Relaxed structures: TiPd2Zn

Films of TiPd2Zn with (110) faces were cut to different thicknesses. Each has the bulk's composition, and bare surfaces. The in-plane lattice was held at the bulk's, and all atoms relaxed.

The (110) surface of TiPd2Zn (P4/mmm), 4.6 Å film, relaxed in PBEsol (VASP):
8
Lattice="5.6135 0 0 0 4.5578 0 0 0 15.2757" pbc="T T F"
Zn 0 0 6.296
Ti 2.807 0 6.48
Pd 1.39 2.279 6.702
Pd 4.224 2.279 6.702
Pd 1.39 0 8.574
Pd 4.224 0 8.574
Ti 2.807 2.279 8.796
Zn 0 2.279 8.98

The (110) surface of TiPd2Zn (P4/mmm), 6.8 Å film, relaxed in PBEsol (VASP):
12
Lattice="5.6135 0 0 0 4.5578 0 0 0 17.5515" pbc="T T F"
Zn 0 0 6.386
Ti 2.807 0 6.496
Pd 1.391 2.279 6.636
Pd 4.223 2.279 6.636
Pd 1.42 0 8.776
Pd 4.193 0 8.776
Zn 0 2.279 8.776
Ti 2.807 2.279 8.776
Pd 1.391 2.279 10.916
Pd 4.223 2.279 10.916
Ti 2.807 0 11.056
Zn 0 0 11.165

The (110) surface of TiPd2Zn (P4/mmm), 9.1 Å film, relaxed in PBEsol (VASP):
16
Lattice="5.6135 0 0 0 4.5578 0 0 0 19.8272" pbc="T T F"
Zn 0 0 6.289
Ti 2.807 0 6.405
Pd 1.379 2.279 6.693
Pd 4.234 2.279 6.693
Pd 1.415 0 8.602
Pd 4.198 0 8.602
Ti 2.807 2.279 8.804
Zn 0 2.279 8.961
Zn 0 0 10.866
Ti 2.807 0 11.023
Pd 1.415 2.279 11.225
Pd 4.198 2.279 11.225
Pd 1.379 0 13.134
Pd 4.234 0 13.134
Ti 2.807 2.279 13.422
Zn 0 2.279 13.538
